Relaxed structures: CoCrCl6

A uniaxial stress strained a sheet of CoCrCl6 along a shortest lattice vector. Positive strain is tensile. The atoms and the rest of the lattice relaxed, so that the only stress is the imposed one.

A sheet of CoCrCl6, +1% uniaxial strain along a shortest lattice vector, spin-polarized, relaxed in PBEsol (GPAW):
8
Lattice="5.8632 0 0 -2.9316 5.0148 0 0 0 15.6868" pbc="T T F"
Cl 4.749 1.737 6.556
Cl 2.088 3.442 6.56
Cl -0.944 4.884 6.562
Cr 3.915 0.006 7.843
Co -1.948 3.357 7.843
Cl 3.081 1.737 9.131
Cl -0.121 3.442 9.127
Cl 2.912 4.884 9.124

A sheet of CoCrCl6, +2% uniaxial strain along a shortest lattice vector, spin-polarized, relaxed in PBEsol (GPAW):
8
Lattice="5.9213 0 0 -2.9606 5.0024 0 0 0 15.6868" pbc="T T F"
Cl 4.787 1.732 6.556
Cl 2.119 3.433 6.564
Cl -0.946 4.874 6.568
Cr 3.954 0.001 7.843
Co -1.967 3.352 7.843
Cl 3.121 1.732 9.131
Cl -0.132 3.433 9.123
Cl 2.933 4.874 9.119

A sheet of CoCrCl6, +4% uniaxial strain along a shortest lattice vector, spin-polarized, relaxed in PBEsol (GPAW):
8
Lattice="6.0374 0 0 -3.0187 4.9784 0 0 0 15.6868" pbc="T T F"
Cl 4.862 1.722 6.555
Cl 2.181 3.416 6.571
Cl -0.95 4.855 6.579
Co -2.006 3.342 7.843
Cr 1.013 4.969 7.843
Cl 3.201 1.722 9.132
Cl -0.156 3.416 9.115
Cl 2.975 4.855 9.108

A sheet of CoCrCl6, +4% uniaxial strain along a shortest lattice vector, other dimensions held, spin-polarized, relaxed in PBEsol (GPAW):
8
Lattice="6.0374 0 0 -3.0187 5.0274 0 0 0 15.6868" pbc="T T F"
Cl 4.857 1.741 6.562
Cl 2.179 3.459 6.575
Cl -0.951 4.892 6.581
Co -2.006 3.372 7.843
Cr 1.013 5.022 7.843
Cl 3.206 1.741 9.125
Cl -0.153 3.459 9.112
Cl 2.976 4.892 9.106
